Mo5Sb4 (I4/m)

This crystal was modelled from V5Sb4 (I4/m) by replacing V by Mo.

The geometry is from r2SCAN (VASP, 500 eV cutoff) under symmetry constraints. Values from PBEsol (VASP) and the machine-learned potential MACE-MPA-0 follow a separate relaxation.

Computing times, on virtual CPUs of a shared Intel Xeon server
Method | k-points | One run
r2SCAN (VASP) | 10×10×10 | 3.2 min on 8 CPUs
PBEsol (VASP) | 10×10×10 | 1.9 min on 6 CPUs
MACE-MPA-0 | n/a | under 1 s on 1 CPU
One run is the wall time to compute the 9-atom cell from scratch, at fixed geometry with those k-points, plus any analysis of its bands, orbitals and charges, which differs between methods.

The density of states is a broadened average over interpolated bands, and can be 20% or more from the value at the Fermi level itself.

The crystal is tetragonal (I4/m). Its primitive cell in extended XYZ format, in Å:
9
Lattice="0 0 -3.4568 5.0794 -5.0794 -1.7284 -5.0794 -5.0794 1.7284" pbc="T T T"
Mo 0 0 0
Mo -1.169 -1.944 -1.728
Mo 1.169 -8.215 -1.728
Mo 3.136 -3.911 -3.457
Mo -3.136 -6.248 0
Sb -2.141 -4.446 -1.728
Sb 2.141 -5.713 -1.728
Sb 0.633 -2.938 -3.457
Sb -0.633 -7.221 0

At 0 K, MACE-MPA-0 finds no imaginary vibration in a supercell of 36 atoms. In r2SCAN it is unstable against its elements.

Formation energy (eV/atom): r2SCAN gives 0.050, PBEsol gives 0.031, MACE-MPA-0 gives 0.085
Volume per atom (Å³): r2SCAN gives 19.82, PBEsol gives 19.20, MACE-MPA-0 gives 19.31
Bulk modulus (GPa): MACE-MPA-0 gives 112
Density of states at E_F (states/eV per atom): r2SCAN gives 0.58, PBEsol gives 0.64

It has no band gap in r2SCAN, and the states at the Fermi level are mainly Mo d.